Computed properties of CsRbIn2Br4 (P1)

This crystal was built from CsInBr2 (C2/c) by replacing 50% of the Cs by Rb in an ordered pattern, then rearranging the Rb and Cs atoms into a pattern of space group P1.

How was it computed?
Structure relaxed by r2SCAN in the program VASP. Also run on that structure: the hybrid HSE06 (VASP).

Computing times, on virtual CPUs of a shared AMD EPYC server
Method | k-points | One run
r2SCAN (VASP) | 3×2×2 | not given
r2SCAN (GPAW) | 3×2×2 | 35 min on 8 CPUs
HSE06 (VASP) | 2×1×1 | not given
HSEsol (VASP) | 2×1×1 | not given
One run is the wall time to compute the 24-atom cell from scratch, at fixed geometry with those k-points, plus any analysis of its bands, orbitals and charges, which differs between methods.

The formation energy's elemental references include the Br2 molecule.

What does the calculation predict?
Property | Method and value
Band gap (eV) | r2SCAN gives 2.50, HSE06 gives 2.88
Formation energy (eV/atom) | r2SCAN gives −1.462
Volume per atom (Å³) | r2SCAN gives 40.51
Harmonic-mean electron mass (m_e) | r2SCAN gives 0.670

In r2SCAN the gap is direct in this ordered cell; the valence edge is mainly Br p and In s; the conduction edge is mainly In p. HLE16 in the program VASP disagrees on the band gap, giving 3.62 eV. The machine-learned potential PET-MAD-S 1.6 has no result, as it relaxes the crystal to another structure.

Where are the atoms?
The crystal is triclinic (P1). Its primitive cell in extended XYZ format, in Å:
24
Lattice="-5.549 0.0386 -6.7232 -0.0103 -9.4218 0.0634 -9.8522 -4.7652 6.6979" pbc="T T T"
Br -9.357 -5.528 1.524
Br -4.561 -5.44 -5.077
Br -4.14 -10.001 1.653
Br -6.074 -8.579 -1.558
Br -11.214 -4.061 -1.6
Br -10.884 -8.847 5.061
Br -13.596 -5.417 1.788
Br -3.298 -5.502 1.673
Br -8.49 -9.987 1.83
Br -1.852 -8.62 -1.615
Br -6.917 -4.155 -1.808
Br -12.087 -8.767 -1.636
In -11.456 -12.837 1.684
In -6.723 -3.434 -5.03
In -6.29 -7.993 1.785
In -3.951 -1.232 -1.636
In -9.109 -6.149 -1.699
In -8.704 -10.825 5.008
Rb -11.521 -8.228 1.714
Rb -6.702 -8.151 -4.966
Rb -3.941 -5.913 -1.692
Cs -6.32 -3.475 1.658
Cs -9.026 -10.649 -1.632
Cs -8.726 -5.99 5.029